Relaxed structures: NbWSe2Te2

One point defect at a time was put into NbWSe2Te2: Se vacancy (next to 3 Nb); Se-on-Te antisite (next to 3 W); W vacancy. The perfect cell has 24 atoms. Its lattice was held, and the atoms relaxed.

NbWSe2Te2 (P3m1), relaxed in rev-vdW-DF2 (Quantum ESPRESSO):
{"group": "P3m1", "cell": {"a": 3.491, "c": 13.559}, "sites": [["Nb", "1c", "2/3", "1/3", 0.2675], ["Se", "1a", 0, 0, 0.3875], ["Se", "1c", "2/3", "1/3", 0.616], ["Te", "1a", 0, 0, 0.1238], ["Te", "1c", "2/3", "1/3", 0.8713], ["W", "1a", 0, 0, 0.7338]]}

A neutral Se vacancy (next to 3 Nb) in NbWSe2Te2 (P3m1), 24-atom cell, relaxed in rev-vdW-DF2 (Quantum ESPRESSO):
{"group": "P3m1", "cell": {"a": 6.983, "c": 13.559}, "sites": [["Nb", "1b", "1/3", "2/3", 0.2625], ["Nb", "3d", 0.3778, 0.1889, 0.265], ["Se", "1b", "1/3", "2/3", 0.6163], ["Se", "3d", 0.0072, 0.5036, 0.39], ["Se", "3d", 0.3336, 0.1668, 0.6159], ["Te", "1a", 0, 0, 0.1501], ["Te", "1b", "1/3", "2/3", 0.8705], ["Te", "3d", 0.3322, 0.1661, 0.8714], ["Te", "3d", 0.5001, 0.0001, 0.1158], ["W", "1a", 0, 0, 0.7335], ["W", "3d", 0.5004, 0.0007, 0.7341]]}

A neutral Se-on-Te antisite (next to 3 W) in NbWSe2Te2 (P3m1), 24-atom cell, relaxed in rev-vdW-DF2 (Quantum ESPRESSO):
{"group": "P3m1", "cell": {"a": 6.983, "c": 13.559}, "sites": [["Nb", "1a", 0, 0, 0.2677], ["Nb", "3d", 0.003, 0.5015, 0.2671], ["Se", "1a", 0, 0, 0.6144], ["Se", "1a", 0, 0, 0.8565], ["Se", "1c", "2/3", "1/3", 0.3861], ["Se", "3d", 0.0013, 0.5006, 0.6186], ["Se", "3d", 0.1665, 0.333, 0.3876], ["Te", "1c", "2/3", "1/3", 0.1248], ["Te", "3d", 0.0001, 0.5001, 0.8727], ["Te", "3d", 0.1661, 0.3323, 0.1231], ["W", "1c", "2/3", "1/3", 0.7354], ["W", "3d", 0.1633, 0.3265, 0.7359]]}

A neutral W vacancy in NbWSe2Te2 (P3m1), 24-atom cell, relaxed in rev-vdW-DF2 (Quantum ESPRESSO):
{"group": "P3m1", "cell": {"a": 6.983, "c": 13.559}, "sites": [["Nb", "1c", "2/3", "1/3", 0.2704], ["Nb", "3d", 0.1584, 0.3169, 0.2723], ["Se", "1b", "1/3", "2/3", 0.384], ["Se", "1c", "2/3", "1/3", 0.618], ["Se", "3d", 0.1763, 0.3527, 0.6137], ["Se", "3d", 0.3393, 0.1697, 0.3933], ["Te", "1b", "1/3", "2/3", 0.1346], ["Te", "1c", "2/3", "1/3", 0.8442], ["Te", "3d", 0.1612, 0.3224, 0.8777], ["Te", "3d", 0.3337, 0.1669, 0.1258], ["W", "3d", 0.2863, 0.1431, 0.7218]]}
